Computed properties of Pt3PdFe3 (R3)

Pt3PdFe3 was derived from Co3PdNi3 (R3; itself made from Ni by substitution) by replacing Ni by Fe, then replacing Co by Pt.

Structure relaxed by PBEsol in the program Quantum ESPRESSO. Also run on that structure: r2SCAN (VASP). Relaxed separately: the machine-learned potential PET-OMat-S.

Computing times, on virtual CPUs of a shared server
Method | k-points | One run
PBEsol (Quantum ESPRESSO) | 8×8×8 | 2.4 min on 16 CPUs
r2SCAN (VASP) | 8×8×8 | not given
PET-OMat-S | n/a | under 1 s on 1 CPU
One run is the wall time to compute the 7-atom cell from scratch, at fixed geometry with those k-points, plus any analysis of its bands, orbitals and charges, which differs between methods.

The density of states is a broadened average over interpolated bands, and can be 20% or more from the value at the Fermi level itself. The spins were started parallel, and another order may lie lower.

Property | PBEsol | PET-OMat-S | r2SCAN
Formation energy (eV/atom) | −0.116 | −0.138 | n/a
Spin moment per atom (μB) | 1.46 | n/a | 1.53
Volume per atom (Å³) | 13.67 | 14.28 | n/a
Bulk modulus (GPa) | n/a | 179 | n/a
Density of states at E_F (states/eV per atom) | 0.86 | n/a | 0.67

It has no band gap in PBEsol, and the states at the Fermi level are mainly Fe d and Pt d. The force field EAM disagrees on the bulk modulus, giving 225 GPa. LDA in the program GPAW has no result, as it didn't converge within the allowed steps. Local-orbital PBE in the program CP2K has no result, as it failed a test of convergence.

At 0 K, PET-OMat-S finds no imaginary vibration in a supercell of 56 atoms.

The crystal is trigonal (R3). Its primitive cell in extended XYZ format, in Å:
7
Lattice="3.5378 2.0426 2.2078 -3.5378 2.0426 2.2078 0 -4.0851 2.2078" pbc="T T T"
Pt 1.014 -1.183 4.369
Pt -1.532 -0.287 4.369
Pt 0.518 1.47 4.369
Fe -0.488 -1.466 2.22
Fe 1.514 0.31 2.22
Fe -1.025 1.156 2.22
Pd 0 0 0.103